Crystal record: CdHg4Zn3Te8 (R3m)

The starting structure is that of ZnTe (F-43m), with 1/2 of the Zn replaced by Hg and 1/8 of the Zn replaced by Cd in one ordered arrangement.

Structure relaxed by r2SCAN in our DFT code. Relaxed separately: the hybrid HSE06 (our DFT code).

Computing times, on virtual CPUs of a shared AMD EPYC server
Method | k-points | One run
r2SCAN (our DFT code) | 6×6×6 | 3 min on 2 CPUs
TASK (VASP) | 6×6×6 | not given
r2SCAN+D3(BJ) (our DFT code) | 6×6×6 | 81 s on 2 CPUs
HISS+SOC (our DFT code) | 4×4×4 | 7.7 min on 16 CPUs
HSE06 (our DFT code) | 4×4×4 | 93 s on 12 CPUs
One run is the wall time to compute the 16-atom cell from scratch, at fixed geometry with those k-points, plus any analysis of its bands, orbitals and charges, which differs between methods. Semilocal runs correct the energies, forces and stresses of HSE06 (our DFT code) for a coarse k-mesh, and a single run's time leaves them out.

Spin-orbit coupling is left out of the properties listed below, though the crystal holds Hg and Te. For the thermal conductivity, force constants were fitted to randomly displaced supercells, with k-meshes of their own, for the phonons' Boltzmann equation with three-phonon, four-phonon and isotope scattering. The crystal is perfect, ordered and at its 0 K volume, and conduction and scattering by electrons are left out. With r2SCAN or PBEsol, half of about 90 measured crystals came within a fifth and nine in ten within a factor of 2, not counting the softest and most anharmonic, for which no value is given. Heat that tunnels between modes is added, by Wigner's formula. Where a gap was too narrow for Born charges, long-range dipole forces are left out, which in tests changed a value by up to about 10%. A random alloy can conduct several times less than an ordered one, and tens of times less if its masses differ widely. A learned potential lacks long-range dipole forces, and is typically 10 to 25% from DFT. The HSE06 k-mesh is coarse, which can put its gap about 0.1 eV off.

Trigonal, R3m (No. 160, hexagonal axes), with a = 4.519 Å, c = 89.036 Å
Zn 3a (0, 0, 0.0633), 3a (0, 0, 0.1888), 3a (0, 0, 0.5608)
Cd 3a (0, 0, 0.6885)
Te 3a (0, 0, 0.0335), 3a (0, 0, 0.4054), 3a (0, 0, 0.7824), 3a (0, 0, 0.1592), 3a (0, 0, 0.5310), 3a (0, 0, 0.9029), 3a (0, 0, 0.2800), 3a (0, 0, 0.6568)
Hg 3a (0, 0, 0.4371), 3a (0, 0, 0.8140), 3a (0, 0, 0.9347), 3a (0, 0, 0.3116)

Method | Band gap (eV) | Formation energy (eV/atom) | Volume per atom (Å³) | Mean lattice thermal conductivity at 300 K (W/(m K))
r2SCAN | 0.23 | −0.359 | 32.81 | 1.140
HSE06 | 0.64 | −0.431 | 32.93 | n/a

The r2SCAN gap is so narrow that the bands may be crossed or inverted. PBEsol in our DFT code disagrees on the mean lattice thermal conductivity at 300 K, giving 1.557 W/(m K).

At 0 K, r2SCAN finds no imaginary vibration at the zone centre.